Tetragonal Mg2LiGaS4 from first principles

This crystal was modelled from Mg2AgGaS4 (I-42m) by replacing Ag by Li.

The geometry is from r2SCAN (our DFT code, 500 eV cutoff) under symmetry constraints. Values from the hybrid HSE06 (VASP), PBEsol (our DFT code) and the machine-learned potential PET-MAD-S 1.6 follow a separate relaxation.

Computing times, on virtual CPUs of a shared Intel Xeon server
Method | k-points | One run
r2SCAN (our DFT code) | 6×6×6 | 3.2 min on 1 CPU
PBEsol (our DFT code) | 6×6×6 | 59 s on 1 CPU
r2SCAN+rVV10+SOC (our DFT code) | 6×6×6 | 3.3 min on 2 CPUs
PBE0 (VASP) | 3×3×3 | not given
HSE06 (VASP) | 3×3×3 | not given
PET-MAD-S 1.6 | n/a | under 1 s on 1 CPU
One run is the wall time to compute the 8-atom cell from scratch, at fixed geometry with those k-points, plus any analysis of its bands, orbitals and charges, which differs between methods. Semilocal runs correct the energies, forces and stresses of PBE0 (VASP) and HSE06 (VASP) for a coarse k-mesh, and a single run's time leaves them out.

The formation energy's elemental references include the S8 molecule. The HSE06 k-mesh is coarse, which can put its gap about 0.05 eV off.

Property | r2SCAN | HSE06 | PBEsol | PET-MAD-S 1.6
Band gap (eV) | 3.86 | 4.40 | 3.14 | n/a
Formation energy (eV/atom) | −1.434 | −1.340 | −1.230 | −1.442
Volume per atom (Å³) | 21.45 | 21.42 | 21.25 | 21.47
Mean static permittivity | 6.7 | n/a | 7.2 | n/a
Bulk modulus (GPa) | n/a | n/a | 51 | 51
Harmonic-mean electron mass (m_e) | 0.335 | 0.305 | 0.294 | n/a
Harmonic-mean hole mass (m_e) | 0.75 | 0.72 | 0.70 | n/a
Mean electronic permittivity | 4.09 | n/a | 4.51 | n/a
Shear modulus (GPa) | n/a | n/a | 19 | 21

In r2SCAN the gap is direct; the valence edge is mainly S p.

At 0 K, r2SCAN finds no imaginary vibration at the zone centre.

{"space_group": "I-42m (No. 121)", "abc_angstrom": [5.647, 5.647, 10.762], "angles": [90, 90, 90], "sites": [["Mg", "4d", 0, 0.5, 0.25], ["S", "8i", 0.2634, 0.2634, 0.1196], ["Ga", "2b", 0, 0, 0.5], ["Li", "2a", 0, 0, 0]]}

Li has 4 S at 2.47 Å; Mg has 4 S at 2.44 Å; Ga has 4 S at 2.29 Å.